Crystal record: MgCd2Zn2Te5 (R3m)

This crystal was built from MgCd2Zn2O5 (R3m; itself made from ZnO by substitution) by replacing O by Te.

The geometry is from PBE (Quantum ESPRESSO, 80 Ry cutoff) under symmetry constraints. Single-point runs followed with r2SCAN (VASP) and optB88-vdW (VASP). Values from the machine-learned potential MACE-MPA-0 follow a separate relaxation.

Computing times, on virtual CPUs of a shared server
Method | k-points | One run
PBE (Quantum ESPRESSO) | 6×6×6 | 9.5 min on 16 CPUs
optB88-vdW (VASP) | 6×6×6 | not given
r2SCAN (VASP) | 6×6×6 | not given
MACE-MPA-0 | n/a | under 1 s on 1 CPU
One run is the wall time to compute the 10-atom cell from scratch, at fixed geometry with those k-points, plus any analysis of its bands, orbitals and charges, which differs between methods.

Spin-orbit coupling is left out of the properties listed below, though the crystal holds Te.

Band gap (eV): PBE gives 0.78, r2SCAN gives 1.29, optB88-vdW gives 0.66
Formation energy (eV/atom): PBE gives −0.534, MACE-MPA-0 gives −0.559
Volume per atom (Å³): PBE gives 33.15, MACE-MPA-0 gives 33.53
Bulk modulus (GPa): MACE-MPA-0 gives 38
Harmonic-mean electron mass (m_e): optB88-vdW gives 0.069
Harmonic-mean hole mass (m_e): optB88-vdW gives 0.20

In PBE the gap is direct; the valence edge is mainly Te p; the conduction edge is mainly Zn s, Te s and Cd s.

At 0 K, MACE-MPA-0 finds no imaginary vibration in a supercell of 40 atoms.

Trigonal, R3m (No. 160, hexagonal axes), with a = 4.536 Å, c = 55.812 Å
Te 3a (0, 0, 0.6535), 3a (0, 0, 0.2522), 3a (0, 0, 0.8487), 3a (0, 0, 0.4454), 3a (0, 0, 0.0496)
Mg 3a (0, 0, 0.6029)
Zn 3a (0, 0, 0.0016), 3a (0, 0, 0.3974)
Cd 3a (0, 0, 0.2011), 3a (0, 0, 0.7977)

Mg has 4 Te at 2.79 to 2.82 Å; Zn has 4 Te at 2.68 to 2.75 Å; Cd has 4 Te at 2.82 to 2.85 Å.